Relaxed structures: InAlN2

In strained InAlN2, one Al atom in 8 (site 2 of 2) was replaced by Ge or Pb. All runs used one cell of 32 atoms, in which the atoms and the lattice normal to the strained plane relaxed.

InAlN2 (P3m1), under -0.75% of biaxial strain in the (0001) plane (on the ordered crystal's own axes), relaxed in PBEsol (VASP):
{"group": "P3m1", "cell": {"a": 3.287, "c": 10.912}, "sites": [["Al", "1a", 0, 0, 0.7645], ["Al", "1c", "2/3", "1/3", 0.9879], ["In", "1a", 0, 0, 0.2384], ["In", "1c", "2/3", "1/3", 0.5144], ["N", "1a", 0, 0, 0.4343], ["N", "1a", 0, 0, 0.937], ["N", "1c", "2/3", "1/3", 0.1591], ["N", "1c", "2/3", "1/3", 0.7145]]}

Ge substituting for Al (site 2 of 2) in InAlN2 (P3m1), under -0.75% of biaxial strain in the (0001) plane (on the ordered crystal's own axes), 1 in 8, relaxed in PBEsol (VASP):
{"group": "P3m1", "cell": {"a": 6.573, "c": 11.011}, "sites": [["Al", "1a", 0, 0, 0.0104], ["Al", "3d", 0.0052, 0.5026, 0.0104], ["Al", "3d", 0.165, 0.3299, 0.2338], ["Ge", "1c", "2/3", "1/3", 0.2357], ["In", "1a", 0, 0, 0.4858], ["In", "1c", "2/3", "1/3", 0.7611], ["In", "3d", 0.0002, 0.5001, 0.4881], ["In", "3d", 0.1665, 0.333, 0.7611], ["N", "1a", 0, 0, 0.2839], ["N", "1a", 0, 0, 0.8418], ["N", "1c", "2/3", "1/3", 0.0643], ["N", "1c", "2/3", "1/3", 0.567], ["N", "3d", 0.0001, 0.5001, 0.2846], ["N", "3d", 0.1662, 0.3324, 0.5667], ["N", "3d", 0.1666, 0.3332, 0.0631], ["N", "3d", 0.5001, 0.0003, 0.8422]]}

Pb substituting for Al (site 2 of 2) in InAlN2 (P3m1), under -0.75% of biaxial strain in the (0001) plane (on the ordered crystal's own axes), 1 in 8, relaxed in PBEsol (VASP):
{"group": "P3m1", "cell": {"a": 6.573, "c": 11.12}, "sites": [["Al", "1a", 0, 0, 0.0115], ["Al", "3d", 0.0056, 0.5028, 0.0048], ["Al", "3d", 0.1678, 0.3357, 0.2344], ["In", "1a", 0, 0, 0.4827], ["In", "1c", "2/3", "1/3", 0.7615], ["In", "3d", 0.0037, 0.5018, 0.4915], ["In", "3d", 0.1649, 0.3298, 0.7596], ["N", "1a", 0, 0, 0.2831], ["N", "1a", 0, 0, 0.8437], ["N", "1c", "2/3", "1/3", 0.0433], ["N", "1c", "2/3", "1/3", 0.5673], ["N", "3d", 0.0032, 0.5016, 0.838], ["N", "3d", 0.0409, 0.5205, 0.2955], ["N", "3d", 0.164, 0.328, 0.5683], ["N", "3d", 0.1673, 0.3346, 0.0632], ["Pb", "1c", "2/3", "1/3", 0.241]]}
